Relaxed structures: NbSiAs

Films of NbSiAs with (100) faces were cut to different thicknesses. Each has the bulk's composition, and bare surfaces. The in-plane lattice was held at the bulk's, and all atoms relaxed.

The (100) surface of NbSiAs (P4/nmm), 3.5 Å film, relaxed in PBE (VASP):
6
Lattice="3.5094 0 0 0 7.9531 0 0 0 14.7546" pbc="T T F"
Si 1.755 7.907 6.53
As 0 3.226 6.62
Nb 0 5.955 6.706
Nb 1.755 1.998 8.049
As 1.755 4.727 8.134
Si 0 0.046 8.225
